Computed properties of Co3NiS6 (R-3)

Co3NiS6 was built from V3NiS6 (R-3) by replacing V by Co.

The geometry is from r2SCAN (VASP, 500 eV cutoff) under symmetry constraints. Single-point runs followed with BEEF-vdW (VASP). Values from PBEsol (Quantum ESPRESSO) and the machine-learned potential PET-OMat-S follow a separate relaxation.

Computing times, on virtual CPUs of a shared AMD EPYC server
Method | k-points | One run
r2SCAN (VASP) | 7×7×7 | not given
r2SCAN (GPAW) | 7×7×7 | 6.3 min on 8 CPUs
PBEsol (Quantum ESPRESSO) | 7×7×7 | not given
BEEF-vdW (VASP) | 7×7×7 | not given
PET-OMat-S | n/a | under 1 s on 1 CPU
PBEsol+DMFT (w2dynamics) | 8×8×8 | not given
One run is the wall time to compute the 10-atom cell from scratch, at fixed geometry with those k-points, plus any analysis of its bands, orbitals and charges, which differs between methods. DMFT's k-points and times are for primitive cells, which can have fewer atoms, and one run covers its bands and all the iterations of its loop.

The properties listed below are for a state with no moment on Co or Ni. The formation energy's elemental references include the S8 molecule. BEEF-vdW is a GGA with nonlocal correlation for dispersion forces, fitted with surface chemistry in mind. The density of states is a broadened average over interpolated bands, and can be 20% or more from the value at the Fermi level itself.

Formation energy (eV/atom): r2SCAN gives −0.457, PBEsol gives −0.487, PET-OMat-S gives −0.370
Volume per atom (Å³): r2SCAN gives 14.74, PBEsol gives 14.02, PET-OMat-S gives 14.86
Bulk modulus (GPa): PET-OMat-S gives 80
Density of states at E_F (states/eV per atom): r2SCAN gives 0.50, PBEsol gives 0.56, BEEF-vdW gives 0.58

It has no band gap in r2SCAN, and the states at the Fermi level are mainly Co d, S p and Ni d. Dynamical mean-field theory (PBEsol+DMFT in w2dynamics; U = 7.3 eV and J = 0.88 eV on Co d; U = 8.5 eV and J = 0.93 eV on Ni d; a static U of 3 eV on S p) describes the paramagnet at 600 K. Such results depend on U and J, and some true Mott insulators stay metals. The paramagnet is a Fermi liquid. It has a mass enhancement of 1.3 and no large unscreened d moment.

At 0 K, PET-OMat-S finds no imaginary vibration in a supercell of 80 atoms.

The crystal is trigonal (R-3). Its primitive cell in POSCAR format:
Co3NiS6
1.0
2.8783 1.6618 5.1346
-2.8783 1.6618 5.1346
0 -3.3235 5.1346
S Co Ni
6 3 1
Direct
0.0978 0.4084 0.7661
0.9022 0.5916 0.2339
0.4084 0.7661 0.0978
0.5916 0.2339 0.9022
0.7661 0.0978 0.4084
0.2339 0.9022 0.5916
0.5 0.5 0.5
0.8228 0.8228 0.8228
0.1772 0.1772 0.1772
0 0 0